Ni2CuAl (Pmmn)

Ni2CuAl was modelled from Ni2CuSn (Pmmn) by replacing Sn by Al.

How was it computed?
We optimised the atoms and lattice with plane-wave r2SCAN in VASP, keeping the symmetry. For comparison we relaxed it with the machine-learned potential PET-OMat-S and mBEEF (VASP).

Computing times, on virtual CPUs of a shared Intel Xeon server
Method | k-points | One run
r2SCAN (VASP) | 9×7×9 | 3.6 min on 6 CPUs
mBEEF (VASP) | 9×7×9 | 3.1 min on 8 CPUs
PET-OMat-S | n/a | under 1 s on 1 CPU
One run is the wall time to compute the 8-atom cell from scratch, at fixed geometry with those k-points, plus any analysis of its bands, orbitals and charges, which differs between methods.

The properties listed below are for a state with no moment on Ni. mBEEF is a meta-GGA that was fitted to molecules, solids and adsorption together. The density of states is a broadened average over interpolated bands, and can be 20% or more from the value at the Fermi level itself.

Where are the atoms?
The crystal is orthorhombic (Pmmn). Its primitive cell in POSCAR format:
Ni2CuAl
1.0
4.0823 0 0
0 5.3236 0
0 0 4.1473
Ni Cu Al
4 2 2
Direct
0.5 0.7507 0.2089
0 0.7493 0.7911
0.5 0.2493 0.2089
0 0.2507 0.7911
0.5 0.5 0.7117
0 0 0.2883
0.5 0 0.7113
0 0.5 0.2887

What is known of its stability?
At 0 K, PET-OMat-S finds no imaginary vibration in a supercell of 64 atoms.

What does the calculation predict?
Formation energy (eV/atom): r2SCAN gives −0.380, PET-OMat-S gives −0.379, mBEEF gives −0.436
Volume per atom (Å³): r2SCAN gives 11.27, PET-OMat-S gives 11.56, mBEEF gives 11.14
Bulk modulus (GPa): PET-OMat-S gives 167
Density of states at E_F (states/eV per atom): r2SCAN gives 0.41, mBEEF gives 0.40

It has no band gap in r2SCAN, and the states at the Fermi level are mainly Ni d.